Orthorhombic Al2B2PN3 from first principles

Al2B2PN3 was built from AlBN2 (P-4m2; itself made from BN by substitution) by replacing 25% of the N by P in an ordered pattern.

VASP relaxed the cell in PBEsol, with PBE PAW potentials (B, N, Al, P), a 520 eV cutoff, Gaussian smearing of 0.02 eV. A copy was also relaxed with the machine-learned potential PET-OMat-S and r2SCAN+D3(BJ) (VASP).

Computing times, on virtual CPUs of a shared server
Method | k-points | One run
PBEsol (VASP) | 7×7×7 | 46 s on 1 CPU
r2SCAN+D3(BJ) (VASP) | 7×7×7 | 2.4 min on 1 CPU
PET-OMat-S | n/a | under 1 s on 1 CPU
One run is the wall time to compute the 8-atom cell from scratch, at fixed geometry with those k-points, plus any analysis of its bands, orbitals and charges, which differs between methods.

A machine-learned potential finds that this structure, once disturbed, distorts and gains at least 236 meV per atom. The formation energy's elemental references include orthorhombic P.

The crystal is orthorhombic (Fmm2). Its primitive cell in JSON:
{"lattice_angstrom": [[-2.9802, 0.0, -2.9941], [-2.9802, 0.0, 2.9941], [2.9802, 4.3861, 0.0]], "species": ["B", "B", "P", "N", "N", "N", "Al", "Al"], "fractional": [[0.289, 0.7237, 0.5127], [0.7237, 0.289, 0.5127], [0.8965, 0.8965, 0.2929], [0.4035, 0.4035, 0.307], [0.6077, 0.1077, 0.7153], [0.1077, 0.6077, 0.7153], [0.0137, 0.0137, 0.972], [0.4583, 0.4583, 0.972]]}

Property | PBEsol | PET-OMat-S | r2SCAN+D3(BJ)
Band gap (eV) | 0.50 | n/a | 1.04
Formation energy (eV/atom) | −0.623 | −0.567 | −0.703
Volume per atom (Å³) | 9.78 | 9.94 | 9.74
Harmonic-mean electron mass (m_e) | 0.329 | n/a | 0.322

In PBEsol the gap is nearly direct in this ordered cell; the valence edge is mainly N p and P p; the conduction edge is mainly B p and N s.

At 0 K, PBEsol finds it unstable, with imaginary vibration at the zone centre (down to 82i cm⁻¹).